TiNbMo14 (Cmmm)

The starting structure is a calculated one from the Alexandria database (agm005760098).

How was it computed?
r2SCAN: meta-GGA DFT (VASP), gave the structure
PBEsol: plane-wave DFT (VASP), relaxed for itself
PET-MAD-S 1.6: machine-learned potential, relaxed for itself
optPBE-vdW: plane-wave DFT (VASP), at the r2SCAN geometry

Computing times, on virtual CPUs of a shared Intel Xeon server
Method | k-points | One run
r2SCAN (VASP) | 6×6×4 | not given
r2SCAN (GPAW) | 6×6×4 | 12 min on 8 CPUs
PBEsol (VASP) | 6×6×4 | not given
optPBE-vdW (VASP) | 6×6×4 | not given
PET-MAD-S 1.6 | n/a | under 1 s on 1 CPU
One run is the wall time to compute the 16-atom cell from scratch, at fixed geometry with those k-points, plus any analysis of its bands, orbitals and charges, which differs between methods.

optPBE-vdW is a nonlocal van der Waals functional whose exchange was fitted to molecular dimers. The density of states is a broadened average over interpolated bands, and can be 20% or more from the value at the Fermi level itself. The k-mesh alone can make changes of about 3% in the density of states, so its trend here is hardly resolved.

What does the calculation predict?
Property | r2SCAN | PBEsol | PET-MAD-S 1.6 | optPBE-vdW
Formation energy (eV/atom) | −0.066 | −0.068 | −0.058 | n/a
Volume per atom (Å³) | 15.81 | 15.45 | 15.89 | n/a
Bulk modulus (GPa) | n/a | n/a | 168 | n/a
Density of states within 0.4 eV of E_F (states/eV per atom) | 0.55 | 0.59 | n/a | 0.61

It has no band gap in r2SCAN, and the states at the Fermi level are mainly Mo d.

What is known of its stability?
At 0 K, PET-MAD-S 1.6 finds no imaginary vibration in a supercell of 64 atoms.

Where are the atoms?
data_TiNbMo14
_symmetry_space_group_name_H-M 'Cmmm'
_symmetry_Int_Tables_number 65
_cell_length_a 6.329
_cell_length_b 8.956
_cell_length_c 8.928
_cell_angle_alpha 90
_cell_angle_beta 90
_cell_angle_gamma 90
loop_
_atom_site_label
_atom_site_fract_x
_atom_site_fract_y
_atom_site_fract_z
Ti1 0 0 0
Nb1 0 0.5 0
Mo1 0 0.5 0.5
Mo2 0 0 0.5
Mo3 0.25 0.25 0
Mo4 0.25 0.25 0.5
Mo5 0 0.2486 0.2502
Mo6 0.2496 0 0.2545